Relaxed structures: Pt4NiGa

Films of Pt4NiGa were cut with (010) or (100) faces. Each has the bulk's composition, and bare surfaces. Indices refer to the conventional cell of the ordered crystal (Cmmm). On the tetragonal axes of the simpler crystal in which Ni and Ga aren't told apart, (010) is of the type {001} and (100) is of the type {110}. The in-plane lattice was held at the bulk's, and all atoms relaxed.

Pt4NiGa (Cmmm), spin-polarized, relaxed in r2SCAN (VASP):
{"group": "Cmmm", "cell": {"a": 3.933, "b": 11.172, "c": 3.903}, "sites": [["Ga", "2c", 0, 0.5, 0.5], ["Ni", "2a", 0, 0, 0], ["Pt", "4i", 0, 0.3428, 0], ["Pt", "4j", 0, 0.1562, 0.5]]}

Pt4NiGa (Cmmm), spin-polarized, relaxed in PBEsol (VASP):
{"group": "Cmmm", "cell": {"a": 3.9, "b": 11.111, "c": 3.878}, "sites": [["Ga", "2c", 0, 0.5, 0.5], ["Ni", "2a", 0, 0, 0], ["Pt", "4i", 0, 0.341, 0], ["Pt", "4j", 0, 0.1567, 0.5]]}

The (010) surface of Pt4NiGa (Cmmm), 11.1 Å film, spin-polarized, relaxed in r2SCAN (VASP):
12
Lattice="3.9038 0 0 0 3.9325 0 0 0 22.0895" pbc="T T F"
Pt 0 0 6.55
Pt 1.952 1.966 6.537
Ga 1.952 0 8.221
Ni 0 1.966 8.25
Pt 0 0 10.012
Pt 1.952 1.966 9.993
Pt 1.952 0 12.097
Pt 0 1.966 12.078
Ni 0 0 13.839
Ga 1.952 1.966 13.869
Pt 0 1.966 15.54
Pt 1.952 0 15.552

The (010) surface of Pt4NiGa (Cmmm), 11.1 Å film, spin-polarized, relaxed in PBEsol (VASP):
12
Lattice="3.8776 0 0 0 3.9005 0 0 0 22.0895" pbc="T T F"
Pt 0 0 6.554
Pt 1.939 1.95 6.557
Ga 1.939 0 8.237
Ni 0 1.95 8.257
Pt 0 0 10.034
Pt 1.939 1.95 10.005
Pt 1.939 0 12.085
Pt 0 1.95 12.056
Ni 0 0 13.832
Ga 1.939 1.95 13.852
Pt 1.939 0 15.532
Pt 0 1.95 15.535

The (100) surface of Pt4NiGa (Cmmm), 7.8 Å film, spin-polarized, relaxed in PBEsol (VASP):
24
Lattice="11.1101 0 0 0 3.8776 0 0 0 18.8499" pbc="T T F"
Ga 0 1.939 6.387
Pt 1.696 0 6.575
Ni 5.555 0 6.601
Pt 9.414 0 6.575
Pt 3.759 1.939 6.567
Pt 7.351 1.939 6.567
Pt 3.756 0 8.442
Pt 7.354 0 8.442
Ga 5.555 1.939 8.383
Ni 0 0 8.536
Pt 1.694 1.939 8.475
Pt 9.416 1.939 8.475
Ni 5.555 0 10.314
Pt 1.799 0 10.408
Pt 9.311 0 10.408
Pt 3.861 1.939 10.375
Pt 7.249 1.939 10.375
Ga 0 1.939 10.467
Ni 0 0 12.249
Pt 3.859 0 12.275
Pt 7.251 0 12.275
Pt 1.796 1.939 12.283
Pt 9.314 1.939 12.283
Ga 5.555 1.939 12.463
